BaMgBiH (P3m1)

The starting structure is a calculated one from the Alexandria database (agm005180903).

We optimised the atoms and lattice with plane-wave HSE06 in our DFT code, keeping the symmetry. We then ran RPA@r2SCAN (VASP) on the result. For comparison we relaxed it with r2SCAN (our DFT code).

Computing times, on virtual CPUs of a shared AMD EPYC server
Method | k-points | One run
HSE06 (our DFT code) | 7×7×5 | 48 s on 2 CPUs
HSE06 (VASP) | 4×4×3 | not given
r2SCAN (our DFT code) | 7×7×5 | 28 s on 1 CPU
r2SCAN-L (VASP) | 7×7×5 | not given
LAK (VASP) | 7×7×5 | not given
DD-RSH-CAM (VASP) | 4×4×3 | not given
RPA@r2SCAN (VASP) | n/a | not given
One run is the wall time to compute the 4-atom cell from scratch, at fixed geometry with those k-points, plus any analysis of its bands, orbitals and charges, which differs between methods. One run of DD-RSH-CAM (VASP) leaves out the run for its permittivity. Semilocal runs correct the energies, forces and stresses of HSE06 (VASP) for a coarse k-mesh, and a single run's time leaves them out. The RPA's time for a cell covers about twenty starts of its program, on the primitive cell and several k-meshes, which count as one run.

Spin-orbit coupling is left out of the properties listed below, though the crystal holds Bi. The RPA's numerical error is about 5 meV per atom in a crystal with a clear gap and 15 in one without, or at times three times that, so it doesn't resolve smaller differences.

data_BaMgBiH
_symmetry_space_group_name_H-M 'P3m1'
_symmetry_Int_Tables_number 156
_cell_length_a 4.823
_cell_length_b 4.823
_cell_length_c 5.301
_cell_angle_alpha 90
_cell_angle_beta 90
_cell_angle_gamma 120
loop_
_atom_site_label
_atom_site_fract_x
_atom_site_fract_y
_atom_site_fract_z
H1 0.3333 0.6667 0.075
Mg1 0.3333 0.6667 0.4341
Ba1 0 0 0.9992
Bi1 0.6667 0.3333 0.5467

Ba has 3 H at 2.81 Å.

At 0 K, PBEsol in the program VASP finds no imaginary vibration at the zone centre.

Band gap (eV): HSE06 gives 2.02, r2SCAN gives 1.88
Formation energy (eV/atom): HSE06 gives −0.761, r2SCAN gives −0.799, RPA@r2SCAN gives −0.797
Volume per atom (Å³): HSE06 gives 26.70, r2SCAN gives 26.93
Harmonic-mean electron mass (m_e): r2SCAN gives 0.248
Harmonic-mean hole mass (m_e): r2SCAN gives 0.59

In HSE06 the gap is indirect; the conduction edge is mainly Bi s, Mg s and Ba d. LAK in the program VASP disagrees on the harmonic-mean hole mass, giving 0.27 m_e. LDA in the program GPAW disagrees on the band gap, giving 1.15 eV. The cohesive energies that follow leave out zero-point motion and spin-orbit coupling. Auxiliary-field quantum Monte Carlo (AFQMC, in our DFT code with VASP) gives a cohesive energy of 2.91 ± 0.08 eV/atom at the HSE06 geometry, while PBEsol gives 2.94, r2SCAN gives 2.89, Hartree-Fock gives 1.78 and the RPA on Hartree-Fock's orbitals gives 2.67.